Relaxed structures: HfNbGa4

In HfNbGa4, one Nb atom in 6 was replaced by Ta or W. All runs used one cell of 36 atoms, in which the atoms and the lattice relaxed.

Ta substituting for Nb in HfNbGa4 (Pmmm), 1 in 6, relaxed in PBE (GPAW):
{"group": "Cmmm", "cell": {"a": 8.141, "b": 17.518, "c": 8.769}, "sites": [["Ga", "4j", 0, 0.1645, 0.5], ["Ga", "4j", 0, 0.3354, 0.5], ["Ga", "8n", 0, 0.1653, 0.1667], ["Ga", "8n", 0, 0.3353, 0.1665], ["Ga", "8q", 0.2499, 0.0776, 0.5], ["Ga", "16r", 0.25, 0.0779, 0.1663], ["Hf", "4e", 0.25, 0.25, 0], ["Hf", "8m", 0.25, 0.25, 0.3334], ["Nb", "2b", 0, 0.5, 0], ["Nb", "4k", 0, 0, 0.3317], ["Nb", "4l", 0, 0.5, 0.3327], ["Ta", "2a", 0, 0, 0]]}

W substituting for Nb in HfNbGa4 (Pmmm), 1 in 6, relaxed in PBE (GPAW):
{"group": "Amm2", "cell": {"a": 8.74, "b": 8.132, "c": 17.52}, "sites": [["Ga", "2b", 0.5, 0, 0.166], ["Ga", "2b", 0.5, 0, 0.3369], ["Ga", "2b", 0.5, 0, 0.6643], ["Ga", "2b", 0.5, 0, 0.8359], ["Ga", "4c", 0.1648, 0, 0.8352], ["Ga", "4c", 0.165, 0, 0.1669], ["Ga", "4c", 0.1662, 0, 0.3366], ["Ga", "4c", 0.1665, 0, 0.6646], ["Ga", "4e", 0.5, 0.2491, 0.0783], ["Ga", "4e", 0.5, 0.2496, 0.9232], ["Ga", "8f", 0.1644, 0.2477, 0.0782], ["Ga", "8f", 0.1646, 0.2484, 0.9233], ["Hf", "4d", 0, 0.2495, 0.7507], ["Hf", "8f", 0.3335, 0.2497, 0.7508], ["Nb", "2a", 0, 0, 0.5009], ["Nb", "4c", 0.3308, 0, 0.0007], ["Nb", "4c", 0.3319, 0, 0.5009], ["W", "2a", 0, 0, 0.0004]]}
